Relaxed structures: TiSiO4

Films of TiSiO4 with (110) faces were cut to different thicknesses. Each has the bulk's composition, and bare surfaces. Indices refer to the conventional cell of the ordered crystal (Imm2). The in-plane lattice was held at the bulk's, and all atoms relaxed.

TiSiO4 (Imm2), relaxed in PBEsol (VASP):
{"group": "Imm2", "cell": {"a": 5.613, "b": 9.609, "c": 9.374}, "sites": [["O", "2a", 0, 0, 0.2352], ["O", "2a", 0, 0, 0.7798], ["O", "4d", 0, 0.1861, 0.9906], ["O", "8e", 0.2365, 0.2362, 0.7506], ["Si", "4d", 0, 0.1644, 0.8183], ["Ti", "4d", 0, 0.1807, 0.1824]]}

The (110) surface of TiSiO4 (Imm2), 4.9 Å film, relaxed in PBEsol (VASP):
12
Lattice="7.2748 0.0171 0 -1.2536 7.1659 0 0 0 17.6057" pbc="T T F"
O 3.61 6.141 6.531
Ti 1.006 3.113 7.975
O 2.186 4.379 8.028
Si 3.103 5.828 7.956
O 1.616 1.607 8.582
O -0.518 3.646 8.803
O 2.194 6.881 8.803
O 4.377 5.408 9.024
Si 2.251 0.426 9.649
Ti 5.966 5.071 9.631
O -0.269 6.436 9.578
O 2.472 0.98 11.075

The (110) surface of TiSiO4 (Imm2), 9.7 Å film, relaxed in PBEsol (VASP):
24
Lattice="7.2748 0.0171 0 -1.2536 7.1659 0 0 0 22.4664" pbc="T T F"
O 3.35 6.297 6.581
Ti 1.099 3.078 7.972
Si 3.132 5.839 8.04
O 2.217 4.383 8.108
O 1.719 1.563 8.667
O -0.424 3.592 8.675
O 4.468 5.364 8.93
O 2.336 6.832 9.098
Si 2.234 0.327 9.644
Ti 6.001 4.951 9.675
O -0.209 6.382 9.705
O 2.47 0.974 11.117
O 5.769 4.324 11.349
Ti 3.047 1.312 12.792
O 4.288 2.613 12.762
Si 5.173 3.978 12.823
O 4.286 5.198 13.368
O 2.468 7.041 13.537
O 1.577 1.914 13.791
O 6.48 3.687 13.799
O 1.895 4.653 14.359
Si 3.169 5.808 14.427
Ti 0.806 3.324 14.494
O 3.582 6.102 15.886

The (110) surface of TiSiO4 (Imm2), 14.6 Å film, relaxed in PBEsol (VASP):
36
Lattice="7.2748 0.0171 0 -1.2536 7.1659 0 0 0 27.3271" pbc="T T F"
O 3.458 6.187 6.531
Ti 1.056 3.081 8
Si 3.162 5.789 7.993
O 2.213 4.356 8.076
O 1.7 1.557 8.643
O -0.422 3.596 8.798
O 4.456 5.344 8.962
O 2.321 6.824 8.97
Si 2.255 0.319 9.591
Ti 5.984 4.979 9.746
O -0.203 6.395 9.718
O 2.586 0.957 11.048
O 5.721 4.449 11.45
Ti 3.107 1.29 12.739
O 4.321 2.619 12.771
Si 5.246 3.951 12.925
O 2.526 6.977 13.512
O 1.664 1.852 13.664
O 4.413 5.13 13.664
O 6.56 3.595 13.815
Si 3.106 5.745 14.402
Ti 0.86 3.174 14.588
O 1.956 4.601 14.556
O 3.513 6.299 15.877
O 0.623 2.603 16.279
O 6.464 0.806 17.61
Ti 3.989 6.651 17.581
Si 0.052 2.165 17.736
O 6.446 3.366 18.357
O 4.615 5.21 18.365
O 3.746 0.102 18.529
O 1.368 1.835 18.684
Ti 2.981 1.467 19.327
O 4.034 2.83 19.251
Si 5.279 4.014 19.334
O 5.62 4.375 20.796
